Relaxed structures: NiCu2Al

Films of NiCu2Al with (11-20) faces were cut to different thicknesses. Each has the bulk's composition, and bare surfaces. The in-plane lattice was held at the bulk's, and all atoms relaxed.

The (11-20) surface of NiCu2Al (R-3m), 3.9 Å film, relaxed in PBEsol (VASP):
12
Lattice="8.2531 0.0009 0 -0.8246 4.4413 0 0 0 15.6082" pbc="T T F"
Al 4.127 0 6.3
Cu 1.838 1.079 6.58
Cu 5.59 3.363 6.58
Ni -0.412 2.221 6.702
Ni 0 0 7.804
Cu 5.965 1.085 7.804
Al 3.714 2.221 7.804
Cu 1.464 3.357 7.804
Ni -0.412 2.221 8.906
Cu 1.838 1.079 9.028
Cu 5.59 3.363 9.028
Al 4.127 0 9.308

The (11-20) surface of NiCu2Al (R-3m), 5.2 Å film, relaxed in PBEsol (VASP):
16
Lattice="8.2531 0.0009 0 -0.8246 4.4413 0 0 0 16.9123" pbc="T T F"
Al 4.127 0 6.339
Cu 1.806 1.051 6.637
Cu 5.622 3.391 6.637
Ni -0.412 2.221 6.76
Cu 5.97 1.112 7.75
Al 3.714 2.221 7.657
Cu 1.458 3.33 7.75
Ni 0 0 7.836
Ni -0.412 2.221 9.077
Cu 1.87 1.109 9.163
Cu 5.558 3.333 9.163
Al 4.127 0 9.255
Ni 0 0 10.152
Cu 6.035 1.17 10.275
Cu 1.394 3.272 10.275
Al 3.714 2.221 10.573

The (11-20) surface of NiCu2Al (R-3m), 6.5 Å film, relaxed in PBEsol (VASP):
20
Lattice="8.2531 0.0009 0 -0.8246 4.4413 0 0 0 18.2164" pbc="T T F"
Al 4.127 0 6.225
Cu 1.794 1.034 6.618
Cu 5.635 3.408 6.618
Ni -0.412 2.221 6.817
Al 3.714 2.221 7.588
Cu 5.967 1.106 7.778
Cu 1.462 3.336 7.778
Ni 0 0 7.882
Al 4.127 0 9.108
Cu 1.859 1.125 9.108
Ni -0.412 2.221 9.108
Cu 5.57 3.318 9.108
Ni 0 0 10.334
Cu 5.967 1.106 10.439
Cu 1.462 3.336 10.439
Al 3.714 2.221 10.628
Ni -0.412 2.221 11.4
Cu 1.794 1.034 11.598
Cu 5.635 3.408 11.598
Al 4.127 0 11.992

The (11-20) surface of NiCu2Al (R-3m), 7.8 Å film, relaxed in PBEsol (VASP):
24
Lattice="8.2531 0.0009 0 -0.8246 4.4413 0 0 0 19.5205" pbc="T T F"
Al 4.127 0 6.19
Cu 1.788 1.017 6.636
Cu 5.641 3.425 6.636
Ni -0.412 2.221 6.844
Al 3.714 2.221 7.569
Cu 5.971 1.122 7.783
Cu 1.458 3.32 7.783
Ni 0 0 7.933
Al 4.127 0 9.056
Cu 1.848 1.119 9.138
Cu 5.58 3.324 9.138
Ni -0.412 2.221 9.156
Ni 0 0 10.365
Cu 5.993 1.103 10.382
Cu 1.436 3.339 10.382
Al 3.714 2.221 10.465
Ni -0.412 2.221 11.588
Cu 1.87 1.1 11.738
Cu 5.558 3.342 11.738
Al 4.127 0 11.952
Ni 0 0 12.676
Cu 6.053 1.204 12.885
Cu 1.375 3.238 12.885
Al 3.714 2.221 13.331
